Orthorhombic Zr3Ta3Sn4 from first principles

Zr3Ta3Sn4 was modelled from Zr3Ta3Pb4 (Amm2; itself made from Ta3Ga2 by substitution) by replacing Pb by Sn.

How was it computed?
The geometry is from PBE (GPAW, 550 eV cutoff) under symmetry constraints. Values from the machine-learned potential PET-OMat-S follow a separate relaxation.

Computing times, on virtual CPUs of a shared server
Method | k-points | One run
PBE (GPAW) | 8×4×4 | 2.6 min on 6 CPUs
PET-OMat-S | n/a | under 1 s on 1 CPU
One run is the wall time to compute the 10-atom cell from scratch, at fixed geometry with those k-points, plus any analysis of its bands, orbitals and charges, which differs between methods.

The density of states is a broadened average over interpolated bands, and can be 20% or more from the value at the Fermi level itself.

Where are the atoms?
Orthorhombic, Amm2 (No. 38), with a = 3.708 Å, b = 10.650 Å, c = 10.730 Å
Zr 2b (1/2, 0, 0.1624), 4d (0, 0.2514, 0.2493)
Ta 4e (1/2, 0.3394, 0.0023), 2b (1/2, 0, 0.8359)
Sn 4d (0, 0.3609, 0.4970), 2a (0, 0, 0.3664), 2a (0, 0, 0.6380)

What is known of its stability?
At 0 K, PET-OMat-S finds no imaginary vibration in a supercell of 20 atoms.

What does the calculation predict?
Property | PBE | PET-OMat-S
Formation energy (eV/atom) | −0.119 | −0.111
Volume per atom (Å³) | 21.19 | 21.31
Bulk modulus (GPa) | n/a | 127
Density of states at E_F (states/eV per atom) | 0.41 | n/a

It has no band gap in PBE, and the states at the Fermi level are mainly Ta d and Zr d.